Relaxed structures: Ta4Mo3

One point defect at a time was put into Ta4Mo3: Ta-on-Mo antisite (next to 1 Mo and 7 Ta); Mo-on-Ta antisite (site 1 of 2); Mo-on-Ta antisite (site 2 of 2). The perfect cell has 28 atoms. Its lattice was held, and the atoms relaxed.

A neutral Ta-on-Mo antisite (next to 1 Mo and 7 Ta) in Ta4Mo3 (R-3m), 28-atom cell, relaxed in r2SCAN (VASP):
{"group": "R3m", "cell": {"a": 9.111, "c": 19.735}, "sites": [["Mo", "3a", 0, 0, 0.5708], ["Mo", "3a", 0, 0, 0.9998], ["Mo", "9b", 0.0019, 0.5009, 0.0004], ["Mo", "9b", 0.1668, 0.3336, 0.9022], ["Mo", "9b", 0.1668, 0.3336, 0.7642], ["Ta", "3a", 0, 0, 0.1386], ["Ta", "3a", 0, 0, 0.2863], ["Ta", "3a", 0, 0, 0.433], ["Ta", "3a", 0, 0, 0.7118], ["Ta", "3a", 0, 0, 0.8617], ["Ta", "9b", 0, 0.5, 0.2872], ["Ta", "9b", 0.0041, 0.502, 0.7124], ["Ta", "9b", 0.1678, 0.3356, 0.1948], ["Ta", "9b", 0.1695, 0.3391, 0.4716]]}

A neutral Ta-on-Mo antisite (next to 1 Mo and 7 Ta) in Ta4Mo3 (R-3m), 28-atom cell, relaxed in PBEsol (VASP):
{"group": "R3m", "cell": {"a": 9.035, "c": 19.619}, "sites": [["Mo", "3a", 0, 0, 0.5709], ["Mo", "3a", 0, 0, 0.9998], ["Mo", "9b", 0.0015, 0.5008, 0.0003], ["Mo", "9b", 0.1668, 0.3336, 0.7639], ["Mo", "9b", 0.1668, 0.3337, 0.9026], ["Ta", "3a", 0, 0, 0.139], ["Ta", "3a", 0, 0, 0.2862], ["Ta", "3a", 0, 0, 0.4322], ["Ta", "3a", 0, 0, 0.712], ["Ta", "3a", 0, 0, 0.8612], ["Ta", "9b", 0.0002, 0.5001, 0.2871], ["Ta", "9b", 0.0036, 0.5018, 0.7124], ["Ta", "9b", 0.1675, 0.335, 0.1944], ["Ta", "9b", 0.1692, 0.3385, 0.4722]]}

A neutral Mo-on-Ta antisite (site 1 of 2) in Ta4Mo3 (R-3m), 28-atom cell, relaxed in r2SCAN (VASP) (doubtful: the result may have an error that comes from the set-up or the analysis):
{"group": "R3m", "cell": {"a": 9.111, "c": 19.735}, "sites": [["Mo", "3a", 0, 0, 0.0019], ["Mo", "3a", 0, 0, 0.1397], ["Mo", "3a", 0, 0, 0.431], ["Mo", "3a", 0, 0, 0.5683], ["Mo", "9b", 0.0011, 0.5005, 0.5694], ["Mo", "9b", 0.167, 0.3341, 0.3333], ["Mo", "9b", 0.1683, 0.3367, 0.7647], ["Ta", "3a", 0, 0, 0.2865], ["Ta", "3a", 0, 0, 0.7122], ["Ta", "3a", 0, 0, 0.861], ["Ta", "9b", 0.0037, 0.5018, 0.8612], ["Ta", "9b", 0.1669, 0.3338, 0.6204], ["Ta", "9b", 0.1669, 0.3338, 0.4715], ["Ta", "9b", 0.1671, 0.3343, 0.0459]]}

A neutral Mo-on-Ta antisite (site 1 of 2) in Ta4Mo3 (R-3m), 28-atom cell, relaxed in PBEsol (VASP) (doubtful: the result may have an error that comes from the set-up or the analysis):
{"group": "R3m", "cell": {"a": 9.035, "c": 19.619}, "sites": [["Mo", "3a", 0, 0, 0.0687], ["Mo", "3a", 0, 0, 0.5016], ["Mo", "3a", 0, 0, 0.6399], ["Mo", "3a", 0, 0, 0.9308], ["Mo", "9b", 0.0007, 0.5004, 0.0696], ["Mo", "9b", 0.167, 0.3339, 0.8333], ["Mo", "9b", 0.1683, 0.3365, 0.2644], ["Ta", "3a", 0, 0, 0.2124], ["Ta", "3a", 0, 0, 0.3607], ["Ta", "3a", 0, 0, 0.7864], ["Ta", "9b", 0.0034, 0.5017, 0.3608], ["Ta", "9b", 0.1668, 0.3337, 0.1204], ["Ta", "9b", 0.1669, 0.3337, 0.972], ["Ta", "9b", 0.167, 0.334, 0.546]]}

A neutral Mo-on-Ta antisite (site 2 of 2) in Ta4Mo3 (R-3m), 28-atom cell, relaxed in r2SCAN (VASP) (doubtful: the result may have an error that comes from the set-up or the analysis):
{"group": "R3m", "cell": {"a": 9.111, "c": 19.735}, "sites": [["Mo", "3a", 0, 0, 0.2872], ["Mo", "3a", 0, 0, 0.4294], ["Mo", "3a", 0, 0, 0.5696], ["Mo", "3a", 0, 0, 0], ["Mo", "9b", 0.0002, 0.5001, 0.4309], ["Mo", "9b", 0.0031, 0.5015, 0.9996], ["Mo", "9b", 0.1679, 0.3357, 0.9028], ["Ta", "3a", 0, 0, 0.1398], ["Ta", "3a", 0, 0, 0.7128], ["Ta", "3a", 0, 0, 0.8619], ["Ta", "9b", 0.0001, 0.5001, 0.2873], ["Ta", "9b", 0.0002, 0.5001, 0.1383], ["Ta", "9b", 0.001, 0.5005, 0.7128], ["Ta", "9b", 0.1671, 0.3343, 0.1948]]}

A neutral Mo-on-Ta antisite (site 2 of 2) in Ta4Mo3 (R-3m), 28-atom cell, relaxed in PBEsol (VASP) (doubtful: the result may have an error that comes from the set-up or the analysis):
{"group": "R3m", "cell": {"a": 9.035, "c": 19.619}, "sites": [["Mo", "3a", 0, 0, 0.0698], ["Mo", "3a", 0, 0, 0.4999], ["Mo", "3a", 0, 0, 0.7871], ["Mo", "3a", 0, 0, 0.9293], ["Mo", "9b", 0.0001, 0.5001, 0.9306], ["Mo", "9b", 0.003, 0.5015, 0.4996], ["Mo", "9b", 0.1678, 0.3357, 0.403], ["Ta", "3a", 0, 0, 0.2129], ["Ta", "3a", 0, 0, 0.3614], ["Ta", "3a", 0, 0, 0.6401], ["Ta", "9b", 0.0001, 0.5, 0.7872], ["Ta", "9b", 0.0002, 0.5001, 0.6388], ["Ta", "9b", 0.0007, 0.5003, 0.2128], ["Ta", "9b", 0.167, 0.334, 0.6944]]}
